Relaxed structures: NbCrGe

A uniaxial stress strained NbCrGe along [0001]. Positive strain is tensile. Indices refer to the conventional cell of the ordered crystal (P-62m). The atoms and the rest of the lattice relaxed, so that the only stress is the imposed one.

NbCrGe (P-62m), relaxed in PBEsol (VASP):
{"group": "P-62m", "cell": {"a": 6.69, "c": 3.324}, "sites": [["Cr", "3f", 0, 0.2566, 0], ["Ge", "1b", 0, 0, 0.5], ["Ge", "2c", "1/3", "2/3", 0], ["Nb", "3g", 0, 0.5965, 0.5]]}

NbCrGe (P-62m), +1.5% uniaxial strain along [0001], relaxed in PBEsol (VASP):
{"group": "P-62m", "cell": {"a": 6.656, "c": 3.374}, "sites": [["Cr", "3f", 0, 0.2552, 0], ["Ge", "1b", 0, 0, 0.5], ["Ge", "2c", "1/3", "2/3", 0], ["Nb", "3g", 0, 0.5943, 0.5]]}

NbCrGe (P-62m), +3% uniaxial strain along [0001], relaxed in PBEsol (VASP):
{"group": "P-62m", "cell": {"a": 6.623, "c": 3.423}, "sites": [["Cr", "3f", 0, 0.2537, 0], ["Ge", "1b", 0, 0, 0.5], ["Ge", "2c", "1/3", "2/3", 0], ["Nb", "3g", 0, 0.592, 0.5]]}

NbCrGe (P-62m), +4.5% uniaxial strain along [0001], relaxed in PBEsol (VASP):
{"group": "P-62m", "cell": {"a": 6.591, "c": 3.473}, "sites": [["Cr", "3f", 0, 0.2522, 0], ["Ge", "1b", 0, 0, 0.5], ["Ge", "2c", "1/3", "2/3", 0], ["Nb", "3g", 0, 0.59, 0.5]]}

NbCrGe (P-62m), +4.5% uniaxial strain along [0001], other dimensions held, relaxed in PBEsol (VASP):
{"group": "P-62m", "cell": {"a": 6.69, "c": 3.473}, "sites": [["Cr", "3f", 0, 0.2532, 0], ["Ge", "1b", 0, 0, 0.5], ["Ge", "2c", "1/3", "2/3", 0], ["Nb", "3g", 0, 0.5916, 0.5]]}
